Relaxed structures: Pb2CdO2Cl2

Sheets with different numbers of (001) layers were taken from layered Pb2CdO2Cl2, stacked as in the bulk. Each sheet stands free in vacuum, and its atoms and in-plane lattice relaxed.

A sheet of Pb2CdO2Cl2 (C2/m), 1 layer, relaxed in r2SCAN+rVV10 (VASP):
7
Lattice="6.43 0.025 0 -1.1326 3.6196 0 0 0 16.8795" pbc="T T F"
Cl -0.112 1.952 6.564
Pb 3.083 0.965 6.893
O 3.26 3.007 7.995
Cd 0 0 8.44
O 2.038 0.638 8.885
Pb 2.214 2.68 9.986
Cl 5.41 1.693 10.316

A sheet of Pb2CdO2Cl2 (C2/m), 1 layer, relaxed in rev-vdW-DF2 (VASP):
7
Lattice="6.4396 0.0061 0 -1.145 3.6594 0 0 0 16.8795" pbc="T T F"
Cl -0.093 1.98 6.547
Pb 3.08 0.964 6.882
O 3.26 3.029 7.982
Cd 0 0 8.44
O 2.035 0.637 8.897
Pb 2.214 2.702 9.998
Cl 5.387 1.686 10.333

A sheet of Pb2CdO2Cl2 (C2/m), 2 layers, relaxed in r2SCAN+rVV10 (VASP):
14
Lattice="6.4416 0.0244 0 -1.1349 3.6271 0 0 0 23.299" pbc="T T F"
Cl -0.096 1.961 6.543
Pb 3.113 0.974 6.891
O 3.296 3.022 7.981
Cd 0.018 0.006 8.4
O 2.043 0.639 8.869
Pb 2.208 2.682 9.989
Cl 5.49 1.718 10.336
Cl 2.37 0.742 12.963
Pb 4.517 3.404 13.31
O 5.816 1.82 14.43
Cd 1.4 2.429 14.899
O 3.429 3.064 15.318
Pb 4.747 1.485 16.408
Cl 1.514 0.474 16.756

A sheet of Pb2CdO2Cl2 (C2/m), 2 layers, relaxed in rev-vdW-DF2 (VASP):
14
Lattice="6.4506 0.0031 0 -1.1487 3.6711 0 0 0 23.299" pbc="T T F"
Cl -0.125 1.976 6.516
Pb 3.064 0.959 6.876
O 3.246 3.031 7.966
Cd 5.271 3.665 8.387
O 1.989 0.622 8.874
Pb 2.146 2.687 9.998
Cl 5.428 1.698 10.354
Cl 2.435 0.762 12.945
Pb 4.567 3.444 13.301
O 5.874 1.838 14.425
Cd 1.442 2.467 14.912
O 3.468 3.1 15.333
Pb 4.798 1.501 16.423
Cl 1.537 0.481 16.783
